Relaxed structures: Y2HfInN

In Y2HfInN, every Hf atom was replaced by Ti or Zr. Each began in the structure of Y2HfInN, and the atoms and the lattice relaxed within its symmetry.

Y2HfInN (P4/mmm), relaxed in PBEsol (our DFT code):
{"group": "P4/mmm", "cell": {"a": 4.782, "c": 4.391}, "sites": [["Hf", "1a", 0, 0, 0], ["In", "1c", 0.5, 0.5, 0], ["N", "1b", 0, 0, 0.5], ["Y", "2e", 0, 0.5, 0.5]]}

Y2HfInN (P4/mmm), relaxed in rev-vdW-DF2 (VASP):
{"group": "P4/mmm", "cell": {"a": 4.812, "c": 4.405}, "sites": [["Hf", "1a", 0, 0, 0], ["In", "1c", 0.5, 0.5, 0], ["N", "1b", 0, 0, 0.5], ["Y", "2e", 0, 0.5, 0.5]]}

Y2HfInN (P4/mmm), relaxed in r2SCAN+rVV10 (our DFT code):
{"group": "P4/mmm", "cell": {"a": 4.825, "c": 4.4}, "sites": [["Hf", "1a", 0, 0, 0], ["In", "1c", 0.5, 0.5, 0], ["N", "1b", 0, 0, 0.5], ["Y", "2e", 0, 0.5, 0.5]]}

Y2HfInN (P4/mmm), relaxed in TM (VASP):
{"group": "P4/mmm", "cell": {"a": 4.813, "c": 4.399}, "sites": [["Hf", "1a", 0, 0, 0], ["In", "1c", 0.5, 0.5, 0], ["N", "1b", 0, 0, 0.5], ["Y", "2e", 0, 0.5, 0.5]]}

Y2TiInN (P4/mmm), spin-polarized, relaxed in rev-vdW-DF2 (VASP):
{"group": "P4/mmm", "cell": {"a": 4.846, "c": 4.167}, "sites": [["In", "1c", 0.5, 0.5, 0], ["N", "1b", 0, 0, 0.5], ["Ti", "1a", 0, 0, 0], ["Y", "2e", 0, 0.5, 0.5]]}

Y2TiInN (P4/mmm), spin-polarized, relaxed in r2SCAN+rVV10 (our DFT code):
{"group": "P4/mmm", "cell": {"a": 4.899, "c": 4.138}, "sites": [["In", "1c", 0.5, 0.5, 0], ["N", "1b", 0, 0, 0.5], ["Ti", "1a", 0, 0, 0], ["Y", "2e", 0, 0.5, 0.5]]}

Y2TiInN (P4/mmm), spin-polarized, relaxed in TM (VASP):
{"group": "P4/mmm", "cell": {"a": 4.863, "c": 4.16}, "sites": [["In", "1c", 0.5, 0.5, 0], ["N", "1b", 0, 0, 0.5], ["Ti", "1a", 0, 0, 0], ["Y", "2e", 0, 0.5, 0.5]]}

Y2ZrInN (P4/mmm), relaxed in PBEsol (our DFT code):
{"group": "P4/mmm", "cell": {"a": 4.753, "c": 4.476}, "sites": [["In", "1c", 0.5, 0.5, 0], ["N", "1b", 0, 0, 0.5], ["Y", "2e", 0, 0.5, 0.5], ["Zr", "1a", 0, 0, 0]]}

Y2ZrInN (P4/mmm), relaxed in rev-vdW-DF2 (VASP):
{"group": "P4/mmm", "cell": {"a": 4.779, "c": 4.504}, "sites": [["In", "1c", 0.5, 0.5, 0], ["N", "1b", 0, 0, 0.5], ["Y", "2e", 0, 0.5, 0.5], ["Zr", "1a", 0, 0, 0]]}

Y2ZrInN (P4/mmm), relaxed in r2SCAN+rVV10 (our DFT code):
{"group": "P4/mmm", "cell": {"a": 4.791, "c": 4.501}, "sites": [["In", "1c", 0.5, 0.5, 0], ["N", "1b", 0, 0, 0.5], ["Y", "2e", 0, 0.5, 0.5], ["Zr", "1a", 0, 0, 0]]}

Y2ZrInN (P4/mmm), relaxed in TM (VASP):
{"group": "P4/mmm", "cell": {"a": 4.778, "c": 4.508}, "sites": [["In", "1c", 0.5, 0.5, 0], ["N", "1b", 0, 0, 0.5], ["Y", "2e", 0, 0.5, 0.5], ["Zr", "1a", 0, 0, 0]]}

Y2TiInN (P4/mmm), held on the lattice of Y2HfInN, spin-polarized, relaxed in r2SCAN (our DFT code):
{"group": "P4/mmm", "cell": {"a": 4.845, "c": 4.409}, "sites": [["In", "1c", 0.5, 0.5, 0], ["N", "1b", 0, 0, 0.5], ["Ti", "1a", 0, 0, 0], ["Y", "2e", 0, 0.5, 0.5]]}

Y2TiInN (P4/mmm), held on the lattice of Y2HfInN, spin-polarized, relaxed in PBEsol (our DFT code):
{"group": "P4/mmm", "cell": {"a": 4.782, "c": 4.391}, "sites": [["In", "1c", 0.5, 0.5, 0], ["N", "1b", 0, 0, 0.5], ["Ti", "1a", 0, 0, 0], ["Y", "2e", 0, 0.5, 0.5]]}

Y2TiInN (P4/mmm), held on the lattice of Y2HfInN, spin-polarized, relaxed in rev-vdW-DF2 (VASP):
{"group": "P4/mmm", "cell": {"a": 4.812, "c": 4.405}, "sites": [["In", "1c", 0.5, 0.5, 0], ["N", "1b", 0, 0, 0.5], ["Ti", "1a", 0, 0, 0], ["Y", "2e", 0, 0.5, 0.5]]}

Y2TiInN (P4/mmm), held on the lattice of Y2HfInN, spin-polarized, relaxed in r2SCAN+rVV10 (our DFT code):
{"group": "P4/mmm", "cell": {"a": 4.825, "c": 4.4}, "sites": [["In", "1c", 0.5, 0.5, 0], ["N", "1b", 0, 0, 0.5], ["Ti", "1a", 0, 0, 0], ["Y", "2e", 0, 0.5, 0.5]]}

Y2TiInN (P4/mmm), held on the lattice of Y2HfInN, spin-polarized, relaxed in TM (VASP):
{"group": "P4/mmm", "cell": {"a": 4.813, "c": 4.399}, "sites": [["In", "1c", 0.5, 0.5, 0], ["N", "1b", 0, 0, 0.5], ["Ti", "1a", 0, 0, 0], ["Y", "2e", 0, 0.5, 0.5]]}
